Relaxed structures: CdHgS2

A uniaxial stress strained CdHgS2 along [110]. Positive strain is tensile. Indices refer to the conventional cell of the ordered crystal (P-4m2). On the cubic axes of the simpler crystal in which Hg and Cd aren't told apart, [110] is of the type <100>. The atoms and the rest of the lattice relaxed, so that the only stress is the imposed one.

CdHgS2 (P-4m2), -2% uniaxial strain along [110], relaxed in PBEsol (VASP):
{"group": "C222", "cell": {"a": 5.752, "b": 5.919, "c": 5.894}, "sites": [["Cd", "2c", 0, 0.5, 0.5], ["Hg", "2a", 0, 0, 0], ["S", "4k", 0.25, 0.25, 0.2531]]}

CdHgS2 (P-4m2), -1% uniaxial strain along [110], relaxed in PBEsol (VASP):
{"group": "C222", "cell": {"a": 5.81, "b": 5.894, "c": 5.868}, "sites": [["Cd", "2c", 0, 0.5, 0.5], ["Hg", "2a", 0, 0, 0], ["S", "4k", 0.25, 0.25, 0.2531]]}

CdHgS2 (P-4m2), +1% uniaxial strain along [110], relaxed in PBEsol (VASP):
{"group": "C222", "cell": {"a": 5.844, "b": 5.928, "c": 5.818}, "sites": [["Cd", "2c", 0, 0.5, 0.5], ["Hg", "2a", 0, 0, 0], ["S", "4k", 0.25, 0.25, 0.7469]]}

CdHgS2 (P-4m2), +2% uniaxial strain along [110], relaxed in PBEsol (VASP):
{"group": "C222", "cell": {"a": 5.818, "b": 5.987, "c": 5.793}, "sites": [["Cd", "2c", 0, 0.5, 0.5], ["Hg", "2a", 0, 0, 0], ["S", "4k", 0.25, 0.25, 0.7469]]}

CdHgS2 (P-4m2), +2% uniaxial strain along [110], other dimensions held, relaxed in PBEsol (VASP):
{"group": "C222", "cell": {"a": 5.869, "b": 5.987, "c": 5.842}, "sites": [["Cd", "2c", 0, 0.5, 0.5], ["Hg", "2a", 0, 0, 0], ["S", "4k", 0.25, 0.25, 0.7469]]}
